Relaxed structures: Hf2Zr2VS10

One point defect at a time was put into Hf2Zr2VS10: Hf-on-Zr antisite; S interstitial. The perfect cell has 30 atoms. Its lattice was held, and the atoms relaxed.

Hf2Zr2VS10 (C2/m), spin-polarized, relaxed in rVV10:
{"group": "C2/m", "cell": {"a": 22.071, "b": 3.636, "c": 8.524, "beta": 105.36}, "sites": [["Hf", "4i", 0.1995, 0, 0.6031], ["S", "4i", 0.0202, 0.5, 0.2], ["S", "4i", 0.0809, 0, 0.5796], ["S", "4i", 0.1114, 0, 0.0225], ["S", "4i", 0.183, 0.5, 0.3825], ["S", "4i", 0.2151, 0.5, 0.8206], ["V", "2a", 0, 0, 0], ["Zr", "4i", 0.0944, 0.5, 0.8009]]}

A neutral Hf-on-Zr antisite in Hf2Zr2VS10 (C2/m), 30-atom cell, spin-polarized, relaxed in rVV10:
30
Lattice="0 7.2714 0 2.1338 0 -8.2528 -11.034 -1.8179 0.1667" pbc="T T T"
V -8.902 5.289 -8.006
S -6.51 1.845 -7.93
S -6.484 5.437 -7.928
S -3.001 1.814 -6.695
S -2.997 5.457 -6.71
Zr -0.316 1.816 -6.615
Hf -0.458 5.442 -6.575
S -8.883 -0.02 -6.474
S -8.899 3.627 -6.373
S -5.679 -0.002 -4.991
S -5.674 3.642 -4.987
Hf -3.099 0.021 -4.912
Hf -3.122 3.614 -4.908
S -0.548 -0.015 -4.774
S -0.54 3.645 -4.781
S -8.345 1.821 -3.323
S -8.356 5.458 -3.316
Hf -5.793 1.799 -3.174
Hf -5.768 5.475 -3.18
S -3.212 1.821 -3.095
S -3.221 5.449 -3.099
S -0.025 5.458 -1.705
S -0.021 1.838 -1.603
Zr -8.578 0.003 -1.482
Zr -8.45 3.65 -1.511
S -5.902 0.005 -1.389
S -5.889 3.633 -1.38
S -2.403 -0.039 -0.145
S -2.429 3.668 -0.147
V 0.004 3.79 -0.083

A neutral Hf-on-Zr antisite in Hf2Zr2VS10 (C2/m), 30-atom cell, spin-polarized, relaxed in r2SCAN+D3(BJ):
30
Lattice="0 7.2311 0 2.0767 0 -8.225 -10.9561 -1.8078 0.1099" pbc="T T T"
S -6.539 1.834 -7.974
V -8.867 5.253 -7.978
S -6.461 5.413 -7.975
S -3.008 1.817 -6.672
S -2.998 5.436 -6.684
Zr -0.381 1.79 -6.6
Hf -0.493 5.431 -6.558
S -8.864 -0.004 -6.543
S -8.885 3.638 -6.424
S -5.647 0.008 -4.986
S -5.645 3.63 -4.987
Hf -3.12 0.024 -4.903
Hf -3.11 3.605 -4.904
S -0.58 -0.01 -4.78
S -0.571 3.634 -4.796
S -8.301 5.439 -3.35
S -8.284 1.808 -3.349
Hf -5.773 1.815 -3.196
Hf -5.743 5.434 -3.206
S -3.213 1.819 -3.122
S -3.227 5.431 -3.126
S -0.026 5.428 -1.664
S -0.002 1.805 -1.61
Zr -8.464 3.64 -1.559
Zr -8.472 -0.009 -1.539
S -5.877 0.015 -1.433
S -5.876 3.621 -1.438
S -2.385 -0.037 -0.129
S -2.38 3.648 -0.127
V 0 3.61 -0.112

A neutral S interstitial in Hf2Zr2VS10 (C2/m), 30-atom cell, spin-polarized, relaxed in rVV10:
31
Lattice="0 7.2714 0 2.1338 0 -8.2528 -11.034 -1.8179 0.1667" pbc="T T T"
V 2.069 3.869 -8.067
S -6.48 1.788 -7.836
S -6.524 5.445 -7.842
Zr -0.535 2.027 -6.956
S -3.082 1.739 -6.737
S -3.047 5.442 -6.741
S -8.965 0.11 -6.632
Zr -0.434 5.661 -6.395
S -8.849 3.637 -6.345
S 0.447 0.474 -5.136
S -5.897 -0.066 -4.958
Hf -3.425 -0.05 -4.992
S -5.776 3.599 -4.968
S -0.66 3.544 -4.885
Hf -3.229 3.583 -4.937
S -1.055 6.752 -4.097
S -8.429 1.812 -3.236
S -3.33 1.775 -3.162
S -8.344 5.365 -3.164
Hf -5.89 1.778 -3.143
Hf -5.866 5.414 -3.097
S -3.329 5.375 -3.127
S -0.035 1.766 -1.709
S 0.051 5.416 -1.639
Zr -8.621 -0.025 -1.409
S -5.922 -0.027 -1.368
Zr -8.44 3.585 -1.332
S -5.855 3.572 -1.333
S -2.485 -0.05 -0.198
S -2.371 3.912 -0.246
V -0.022 7.203 -0.117

A neutral S interstitial in Hf2Zr2VS10 (C2/m), 30-atom cell, spin-polarized, relaxed in r2SCAN+D3(BJ):
31
Lattice="0 7.2311 0 2.0767 0 -8.225 -10.9561 -1.8078 0.1099" pbc="T T T"
V 1.995 3.805 -8.036
S -6.505 1.773 -7.883
S -6.534 5.411 -7.887
Zr -0.586 2.006 -6.92
S -8.95 0.11 -6.677
S -3.099 1.732 -6.715
S -3.035 5.419 -6.712
S -8.825 3.58 -6.401
Zr -0.447 5.632 -6.374
S 0.436 0.482 -5.146
S -5.859 -0.062 -4.959
Hf -3.413 -0.046 -4.979
S -5.748 3.584 -4.965
S -0.695 3.524 -4.889
Hf -3.234 3.572 -4.943
S -1.047 6.737 -4.117
S -8.365 1.807 -3.256
Hf -5.863 1.766 -3.167
S -3.33 1.77 -3.193
S -8.299 5.333 -3.191
S -3.324 5.357 -3.159
Hf -5.842 5.386 -3.128
S -0.047 1.799 -1.698
S 0.051 5.371 -1.627
Zr -8.586 -0.029 -1.453
S -5.9 -0.026 -1.422
Zr -8.379 3.568 -1.376
S -5.825 3.559 -1.385
S -2.478 -0.047 -0.171
S -2.333 3.889 -0.222
V -0.038 7.143 -0.131
